Relaxed structures: Mg2Zn4S3Te3

Films of Mg2Zn4S3Te3 with (010) faces were cut to different thicknesses. Each has the bulk's composition, and bare surfaces. Indices refer to the conventional cell of the ordered crystal (Cm). On the hexagonal axes of the simpler crystal in which Zn and Mg aren't told apart, (010) is of the type {11-20}. The in-plane lattice was held at the bulk's, and all atoms relaxed.

The (010) surface of Mg2Zn4S3Te3 (Cm), 6.2 Å film, relaxed in r2SCAN:
12
Lattice="6.7812 0.0009 0 -0.0204 7.1766 0 0 0 17.3166" pbc="T T F"
Te 2.406 5.846 6.191
S 5.83 1.179 6.63
Zn 3.642 0.777 6.929
Zn 0.07 6.406 7.081
Te 2.467 2.333 8.658
Mg 6.396 2.436 8.658
Mg 3.405 4.946 8.658
S 5.893 4.933 8.658
Zn 0.07 6.406 10.235
Zn 3.642 0.777 10.388
S 5.83 1.179 10.687
Te 2.406 5.846 11.126

The (010) surface of Mg2Zn4S3Te3 (Cm), 6.2 Å film, relaxed in PBEsol:
12
Lattice="6.7375 -0.0002 0 -0.0215 7.1315 0 0 0 17.3166" pbc="T T F"
Te 2.388 5.801 6.186
S 5.796 1.174 6.613
Zn 3.622 0.759 6.947
Zn 0.075 6.374 7.099
Te 2.451 2.317 8.658
Mg 6.331 2.409 8.658
Mg 3.373 4.938 8.658
S 5.86 4.907 8.658
Zn 0.075 6.374 10.217
Zn 3.622 0.759 10.37
S 5.796 1.174 10.704
Te 2.388 5.801 11.131

The (010) surface of Mg2Zn4S3Te3 (Cm), 12.4 Å film, relaxed in r2SCAN:
24
Lattice="6.7812 0.0009 0 -0.0204 7.1766 0 0 0 23.494" pbc="T T F"
Te 2.416 5.893 6.026
S 5.885 1.1 6.814
Zn 3.677 0.729 6.959
Zn 0.185 6.342 7.227
Mg 3.515 4.9 8.368
Te 2.514 2.358 8.586
Mg 6.47 2.411 8.774
S 5.944 4.889 8.752
Te 2.41 6.022 10.664
Zn 3.472 1.234 10.771
Zn 6.528 6.028 10.784
S 5.822 1.159 10.853
S 5.812 4.747 12.641
Zn 6.538 2.44 12.71
Zn 3.462 4.823 12.723
Te 2.42 2.433 12.83
S 5.954 1.3 14.742
Mg 6.46 5.999 14.72
Te 2.503 5.947 14.908
Mg 3.525 1.311 15.126
Zn 0.196 2.754 16.267
Zn 3.666 4.317 16.535
S 5.875 4.689 16.68
Te 2.426 2.305 17.468

The (010) surface of Mg2Zn4S3Te3 (Cm), 12.4 Å film, relaxed in PBEsol:
24
Lattice="6.7375 -0.0002 0 -0.0215 7.1315 0 0 0 23.494" pbc="T T F"
Te 2.397 5.856 6.035
S 5.857 1.099 6.818
Zn 3.66 0.714 6.993
Zn 0.196 6.311 7.263
Mg 3.49 4.882 8.375
Te 2.5 2.34 8.609
Mg 6.411 2.389 8.798
S 5.915 4.867 8.773
Te 2.384 5.981 10.671
Zn 3.447 1.222 10.781
Zn 6.48 5.989 10.792
S 5.778 1.137 10.87
S 5.768 4.703 12.624
Zn 6.49 2.423 12.702
Zn 3.436 4.787 12.713
Te 2.395 2.415 12.823
S 5.926 1.301 14.721
Mg 6.401 5.955 14.696
Te 2.489 5.905 14.885
Mg 3.501 1.317 15.119
Zn 0.207 2.746 16.231
Zn 3.649 4.28 16.501
S 5.846 4.665 16.676
Te 2.408 2.291 17.459

The (010) surface of Mg2Zn4S3Te3 (Cm), 18.5 Å film, relaxed in r2SCAN:
36
Lattice="6.7812 0.0009 0 -0.0204 7.1766 0 0 0 29.6714" pbc="T T F"
Te 2.435 5.849 6.011
Zn 3.71 0.684 6.916
S 5.921 1.053 6.856
Zn 0.229 6.297 7.266
Mg 3.555 4.879 8.353
Te 2.535 2.345 8.493
Mg 6.499 2.38 8.812
S 5.972 4.862 8.808
Te 2.43 6.021 10.628
Zn 3.492 1.228 10.668
Zn 6.551 6.024 10.841
S 5.831 1.155 10.904
Te 2.401 2.472 12.663
Zn 3.485 4.83 12.693
S 5.83 4.767 12.737
Zn 6.538 2.448 12.788
Mg 3.535 1.301 14.836
S 5.96 1.333 14.836
Te 2.503 5.955 14.836
Mg 6.468 6.019 14.836
Zn 6.538 2.448 16.883
S 5.83 4.767 16.934
Te 2.401 2.472 17.009
Zn 3.485 4.83 16.978
S 5.831 1.155 18.767
Zn 6.551 6.024 18.83
Zn 3.492 1.228 19.003
Te 2.43 6.021 19.043
Mg 6.499 2.38 20.859
S 5.972 4.862 20.863
Te 2.535 2.345 21.179
Mg 3.555 4.879 21.318
Zn 0.229 6.297 22.405
Zn 3.71 0.684 22.755
S 5.921 1.053 22.815
Te 2.435 5.849 23.66

The (010) surface of Mg2Zn4S3Te3 (Cm), 18.5 Å film, relaxed in PBEsol:
36
Lattice="6.7375 -0.0002 0 -0.0215 7.1315 0 0 0 29.6714" pbc="T T F"
Te 2.417 5.809 6.041
S 5.899 1.051 6.885
Zn 3.698 0.666 6.967
Zn 0.245 6.264 7.328
Mg 3.534 4.863 8.382
Te 2.522 2.327 8.524
Mg 6.444 2.359 8.861
S 5.946 4.84 8.855
Zn 3.467 1.217 10.688
Te 2.404 5.982 10.655
S 5.787 1.135 10.945
Zn 6.502 5.987 10.872
Te 2.374 2.459 12.664
S 5.788 4.726 12.743
Zn 3.46 4.798 12.703
Zn 6.487 2.434 12.802
Mg 3.51 1.301 14.836
S 5.934 1.335 14.836
Te 2.485 5.91 14.836
Mg 6.409 5.98 14.836
Zn 6.487 2.434 16.87
S 5.788 4.726 16.928
Te 2.374 2.459 17.008
Zn 3.46 4.798 16.969
S 5.787 1.135 18.726
Zn 6.502 5.987 18.799
Zn 3.467 1.217 18.984
Te 2.404 5.982 19.017
Mg 6.444 2.359 20.81
S 5.946 4.84 20.816
Te 2.522 2.327 21.147
Mg 3.534 4.863 21.289
Zn 0.245 6.264 22.344
Zn 3.698 0.666 22.705
S 5.899 1.051 22.786
Te 2.417 5.809 23.63
